Relaxed structures: LiIO3

Biaxial strain was applied to LiIO3 in the (0001) plane. Positive strain is tensile. The atoms and the rest of the lattice relaxed, so that the only stress is the imposed one.

LiIO3 (P63), relaxed in SCAN+rVV10 (VASP):
{"group": "P6_3", "cell": {"a": 5.407, "c": 5.022}, "sites": [["I", "2b", "1/3", "2/3", 0.9206], ["Li", "2a", 0, 0, 0.4902], ["O", "6c", 0.0857, 0.3397, 0.7459]]}

LiIO3 (P63), -0.8% biaxial strain in the (0001) plane, relaxed in r2SCAN (our DFT code):
{"group": "P6_3", "cell": {"a": 5.433, "c": 5.158}, "sites": [["I", "2b", "1/3", "2/3", 0.9148], ["Li", "2a", 0, 0, 0.4873], ["O", "6c", 0.091, 0.3393, 0.7488]]}

LiIO3 (P63), -0.8% biaxial strain in the (0001) plane, relaxed in PBEsol (VASP):
{"group": "P6_3", "cell": {"a": 5.361, "c": 5.08}, "sites": [["I", "2b", "1/3", "2/3", 0.9199], ["Li", "2a", 0, 0, 0.4892], ["O", "6c", 0.0732, 0.3385, 0.7464]]}

LiIO3 (P63), -0.8% biaxial strain in the (0001) plane, relaxed in SCAN+rVV10 (VASP):
{"group": "P6_3", "cell": {"a": 5.364, "c": 5.04}, "sites": [["I", "2b", "1/3", "2/3", 0.9208], ["Li", "2a", 0, 0, 0.4901], ["O", "6c", 0.0818, 0.3385, 0.7458]]}

LiIO3 (P63), +0.8% biaxial strain in the (0001) plane, relaxed in r2SCAN (our DFT code):
{"group": "P6_3", "cell": {"a": 5.52, "c": 5.131}, "sites": [["I", "2b", "1/3", "2/3", 0.9149], ["Li", "2a", 0, 0, 0.4857], ["O", "6c", 0.0999, 0.3417, 0.7493]]}

LiIO3 (P63), +0.8% biaxial strain in the (0001) plane, relaxed in PBEsol (VASP):
{"group": "P6_3", "cell": {"a": 5.447, "c": 5.046}, "sites": [["I", "2b", "1/3", "2/3", 0.9199], ["Li", "2a", 0, 0, 0.488], ["O", "6c", 0.0808, 0.3411, 0.7468]]}

LiIO3 (P63), +0.8% biaxial strain in the (0001) plane, relaxed in SCAN+rVV10 (VASP):
{"group": "P6_3", "cell": {"a": 5.45, "c": 4.982}, "sites": [["I", "2b", "1/3", "2/3", 0.9222], ["Li", "2a", 0, 0, 0.4869], ["O", "6c", 0.0897, 0.3414, 0.7464]]}

LiIO3 (P63), +1.6% biaxial strain in the (0001) plane, relaxed in r2SCAN (our DFT code):
{"group": "P6_3", "cell": {"a": 5.564, "c": 5.123}, "sites": [["I", "2b", "1/3", "2/3", 0.9148], ["Li", "2a", 0, 0, 0.4848], ["O", "6c", 0.1045, 0.3429, 0.7496]]}

LiIO3 (P63), +1.6% biaxial strain in the (0001) plane, relaxed in PBEsol (VASP):
{"group": "P6_3", "cell": {"a": 5.49, "c": 5.033}, "sites": [["I", "2b", "1/3", "2/3", 0.9197], ["Li", "2a", 0, 0, 0.4873], ["O", "6c", 0.0845, 0.3423, 0.7471]]}

LiIO3 (P63), +1.6% biaxial strain in the (0001) plane, other dimensions held, relaxed in r2SCAN (our DFT code):
{"group": "P6_3", "cell": {"a": 5.564, "c": 5.143}, "sites": [["I", "2b", "1/3", "2/3", 0.9141], ["Li", "2a", 0, 0, 0.4846], ["O", "6c", 0.1049, 0.3426, 0.7499]]}

LiIO3 (P63), +1.6% biaxial strain in the (0001) plane, other dimensions held, relaxed in PBEsol (VASP):
{"group": "P6_3", "cell": {"a": 5.49, "c": 5.062}, "sites": [["I", "2b", "1/3", "2/3", 0.9186], ["Li", "2a", 0, 0, 0.4873], ["O", "6c", 0.0846, 0.342, 0.7475]]}
